Relaxed structures: Ge2SeTe

In Ge2SeTe, every Ge atom was replaced by Cd, Sn or Pb. Each began in the structure of Ge2SeTe, and the atoms and the lattice relaxed within its symmetry.

Ge2SeTe (Pmn21), relaxed in LDA (SIESTA):
{"group": "Pmn2_1", "cell": {"a": 4.006, "b": 11.022, "c": 4.378}, "sites": [["Ge", "2a", 0, 0.1419, 0.4118], ["Ge", "2a", 0, 0.6272, 0.1091], ["Se", "2a", 0, 0.3969, 0.9944], ["Te", "2a", 0, 0.89, 0.4847]]}

Cd2SeTe (P4/nmm), relaxed in rev-vdW-DF2 (Quantum ESPRESSO):
{"group": "P4/nmm", "origin": 2, "cell": {"a": 4.155, "c": 11.809}, "sites": [["Cd", "2c", 0.25, 0.25, 0.3829], ["Cd", "2c", 0.25, 0.25, 0.8581], ["Se", "2c", 0.25, 0.25, 0.6185], ["Te", "2c", 0.25, 0.25, 0.1283]]}

Sn2SeTe (Pmn21), relaxed in LDA (SIESTA):
{"group": "Pmn2_1", "cell": {"a": 4.271, "b": 11.673, "c": 4.504}, "sites": [["Se", "2a", 0, 0.3936, 0.0128], ["Sn", "2a", 0, 0.1464, 0.4151], ["Sn", "2a", 0, 0.6276, 0.1043], ["Te", "2a", 0, 0.8911, 0.4678]]}

Sn2SeTe (Pmn21), held on the lattice of Ge2SeTe, relaxed in r2SCAN+rVV10 (VASP):
{"group": "Pmn2_1", "cell": {"a": 3.975, "b": 11.385, "c": 4.624}, "sites": [["Se", "2a", 0, 0.3963, 0.009], ["Sn", "2a", 0, 0.1496, 0.4148], ["Sn", "2a", 0, 0.6313, 0.1057], ["Te", "2a", 0, 0.8911, 0.4705]]}

Sn2SeTe (Pmn21), held on the lattice of Ge2SeTe, relaxed in rev-vdW-DF2 (Quantum ESPRESSO):
{"group": "Pmn2_1", "cell": {"a": 4.081, "b": 11.628, "c": 4.412}, "sites": [["Se", "2a", 0, 0.3928, 0.0135], ["Sn", "2a", 0, 0.1502, 0.4395], ["Sn", "2a", 0, 0.6269, 0.0767], ["Te", "2a", 0, 0.8936, 0.4704]]}

Sn2SeTe (Pmn21), held on the lattice of Ge2SeTe, relaxed in LDA (SIESTA):
{"group": "Pmn2_1", "cell": {"a": 4.018, "b": 11.116, "c": 4.356}, "sites": [["Se", "2a", 0, 0.3887, 0.006], ["Sn", "2a", 0, 0.1502, 0.4587], ["Sn", "2a", 0, 0.6291, 0.0551], ["Te", "2a", 0, 0.8885, 0.4802]]}
